Relaxed structures: PtNiGeSi

Films of PtNiGeSi with (100) faces were cut to different thicknesses. Each has the bulk's composition, and bare surfaces. Indices refer to the conventional cell of the ordered crystal (P21). The in-plane lattice was held at the bulk's, and all atoms relaxed.

PtNiGeSi (P21), relaxed in PBE (VASP):
{"group": "P2_1", "cell": {"a": 4.946, "b": 4.601, "c": 5.146, "beta": 99.96}, "sites": [["Ge", "2a", 0.3464, 0.6495, 0.9557], ["Ni", "2a", 0.127, 0.1402, 0.9364], ["Pt", "2a", 0.3038, 0.8585, 0.4642], ["Si", "2a", 0.1509, 0.3517, 0.3972]]}

The (100) surface of PtNiGeSi (P21), 4.9 Å film, relaxed in PBE (VASP):
8
Lattice="4.6007 0 0 0 5.147 0 0 0 16.3725" pbc="T T F"
Ge 0.619 4.9 6.552
Pt 1.701 2.105 6.907
Si 3.989 2.521 7.34
Ni 2.893 4.639 7.444
Ni 0.592 3.929 8.929
Si 1.689 0.901 9.033
Pt 4.001 1.317 9.466
Ge 2.919 3.668 9.821

The (100) surface of PtNiGeSi (P21), 9.7 Å film, relaxed in PBE (VASP):
16
Lattice="4.6007 0 0 0 5.147 0 0 0 21.2376" pbc="T T F"
Ge 0.672 4.863 6.455
Pt 1.688 2.151 6.879
Si 3.972 2.426 7.38
Ni 2.942 4.68 7.525
Si 1.61 0.939 8.936
Ni 0.623 3.906 8.853
Pt 3.937 1.28 9.661
Ge 2.961 3.715 9.815
Ge 0.661 3.991 11.422
Pt 1.637 1.278 11.577
Si 3.91 1.62 12.302
Ni 2.923 3.799 12.385
Ni 0.641 3.026 13.712
Si 1.671 0.133 13.858
Pt 3.988 0.408 14.358
Ge 2.972 2.843 14.782

The (100) surface of PtNiGeSi (P21), 14.6 Å film, relaxed in PBE (VASP):
24
Lattice="4.6007 0 0 0 5.147 0 0 0 26.1027" pbc="T T F"
Ge 0.691 4.785 6.463
Pt 1.695 2.114 6.856
Si 3.981 2.383 7.362
Ni 2.951 4.635 7.533
Si 1.614 0.91 8.909
Ni 0.614 3.871 8.878
Pt 3.943 1.263 9.644
Ge 2.957 3.681 9.829
Ge 0.665 3.946 11.379
Pt 1.649 1.258 11.563
Si 3.92 1.501 12.305
Ni 2.925 3.823 12.439
Ni 0.624 3.019 13.664
Si 1.619 0.195 13.798
Pt 3.949 0.438 14.539
Ge 2.965 2.896 14.724
Ge 0.656 3.161 16.274
Pt 1.643 0.433 16.459
Si 3.915 0.786 17.194
Ni 2.914 2.971 17.225
Ni 0.651 2.208 18.57
Si 1.681 4.459 18.741
Pt 3.996 4.728 19.247
Ge 2.992 2.058 19.64
